Relaxed structures: Cd2SeTe

In Cd2SeTe, one Se atom in 7 was replaced by As, I or Bi. All runs used one cell of 28 atoms, in which the atoms and the lattice relaxed.

As substituting for Se in Cd2SeTe (R3m), 1 in 7, relaxed in PBEsol (VASP):
{"group": "R3", "cell": {"a": 11.699, "c": 21.976}, "sites": [["As", "3a", 0, 0, 0.0173], ["Cd", "3a", 0, 0, 0.1332], ["Cd", "3a", 0, 0, 0.6479], ["Cd", "9b", 0.0467, 0.8079, 0.3155], ["Cd", "9b", 0.0482, 0.811, 0.8034], ["Cd", "9b", 0.1444, 0.4268, 0.1356], ["Cd", "9b", 0.1496, 0.4366, 0.6491], ["Se", "9b", 0.0485, 0.8109, 0.6839], ["Se", "9b", 0.1419, 0.4287, 0.0164], ["Te", "3a", 0, 0, 0.5192], ["Te", "9b", 0.0461, 0.8095, 0.1872], ["Te", "9b", 0.1412, 0.4256, 0.5195]]}

I substituting for Se in Cd2SeTe (R3m), 1 in 7, relaxed in PBEsol (VASP):
{"group": "R3", "cell": {"a": 11.94, "c": 21.882}, "sites": [["Cd", "3a", 0, 0, 0.4196], ["Cd", "3a", 0, 0, 0.9224], ["Cd", "9b", 0.0441, 0.2348, 0.1011], ["Cd", "9b", 0.0543, 0.27, 0.5935], ["Cd", "9b", 0.1407, 0.7119, 0.923], ["Cd", "9b", 0.1433, 0.7163, 0.4333], ["I", "3a", 0, 0, 0.5554], ["Se", "9b", 0.0445, 0.2325, 0.2217], ["Se", "9b", 0.1425, 0.7098, 0.554], ["Te", "3a", 0, 0, 0.0523], ["Te", "9b", 0.0486, 0.2382, 0.7207], ["Te", "9b", 0.1404, 0.7175, 0.0527]]}

Bi substituting for Se in Cd2SeTe (R3m), 1 in 7, spin-polarized, relaxed in PBEsol (VASP):
{"group": "R3", "cell": {"a": 11.89, "c": 21.748}, "sites": [["Bi", "3a", 0, 0, 0.0164], ["Cd", "3a", 0, 0, 0.1498], ["Cd", "3a", 0, 0, 0.6468], ["Cd", "9b", 0.0419, 0.8044, 0.3145], ["Cd", "9b", 0.0469, 0.8125, 0.8046], ["Cd", "9b", 0.1333, 0.4154, 0.6497], ["Cd", "9b", 0.1427, 0.4304, 0.1358], ["Se", "9b", 0.0426, 0.8105, 0.6834], ["Se", "9b", 0.1429, 0.4357, 0.015], ["Te", "3a", 0, 0, 0.5175], ["Te", "9b", 0.0486, 0.8047, 0.1847], ["Te", "9b", 0.141, 0.4266, 0.5188]]}
